Relaxed structures: ScGa2AlN4

The amount of C in ScGa2AlN4 was varied, by putting it in place of one N atom in cells of 32, 16 and 8 atoms. In each cell the atoms and the lattice relaxed.

C substituting for N in ScGa2AlN4 (P-42m), 6.25% C, spin-polarized, relaxed in PBEsol (VASP):
32
Lattice="-4.5935 -4.5935 -4.5613 4.5606 4.5606 -4.4946 4.6203 -4.5873 4.528" pbc="T T T"
Al 0.006 0.006 -8.973
N 1.076 -1.11 -7.872
Ga -0.038 -2.316 -6.79
Ga 2.279 -0.041 -6.761
N -1.103 -1.103 -5.664
N 1.076 1.076 -5.653
Sc -2.304 -2.304 -4.516
Sc 2.281 -2.35 -4.526
Al -0.014 -0.014 -4.52
Al 4.554 -0.039 -4.519
Sc 2.3 2.3 -4.543
N 1.105 -5.7 -3.415
N -1.085 -3.553 -3.417
N 1.091 -1.102 -3.395
N 5.628 -1.112 -3.384
N 3.481 1.078 -3.382
N 3.51 -3.511 -3.344
Ga 2.305 -4.625 -2.262
Ga 0.009 -2.369 -2.293
Ga 2.283 -0.014 -2.259
Ga 6.812 -0.017 -2.259
Ga 4.579 -2.308 -2.233
C -1.007 -1.007 -1.256
N -1.076 -5.693 -1.165
N 1.103 -3.547 -1.162
N 3.488 -1.103 -1.132
N 1.089 1.089 -1.135
N 5.633 1.076 -1.129
Sc 2.271 -2.307 0.002
Al 4.581 -0.033 0.009
N 3.518 -3.496 1.133
Ga 4.606 -2.305 2.269

C substituting for N in ScGa2AlN4 (P-42m), 12.5% C, spin-polarized, relaxed in PBEsol (VASP):
16
Lattice="4.6358 0.0059 4.5753 0.0059 4.6358 4.5753 -4.5667 0.0631 4.5054" pbc="T T T"
Ga -0.015 2.313 2.301
N 1.12 1.12 3.41
Al 0.06 0.06 4.609
Sc -2.31 2.32 4.565
Al -0.007 4.623 4.581
N -1.052 1.13 5.696
N 3.549 1.127 5.709
N 1.127 3.549 5.709
Ga 0.037 2.3 6.825
Ga 2.319 4.621 6.876
N 1.134 1.134 7.944
C -0.976 3.653 7.854
N 3.537 3.537 8.006
Sc -2.225 2.405 9.057
N 1.135 3.584 10.271
Ga 2.306 4.673 11.4

C substituting for N in ScGa2AlN4 (P-42m), 25% C, spin-polarized, relaxed in PBEsol (VASP):
8
Lattice="0.0703 0.0703 4.5642 4.6221 -0.0559 0.0713 -0.0559 4.6221 0.0713" pbc="T T T"
Al 0.012 0.012 0.075
Sc 2.272 2.272 0.074
N 3.535 1.08 1.218
N 1.08 3.535 1.218
Ga 4.611 2.235 2.399
Ga 2.235 4.611 2.399
N 1.137 1.137 3.436
C 3.594 3.594 3.445
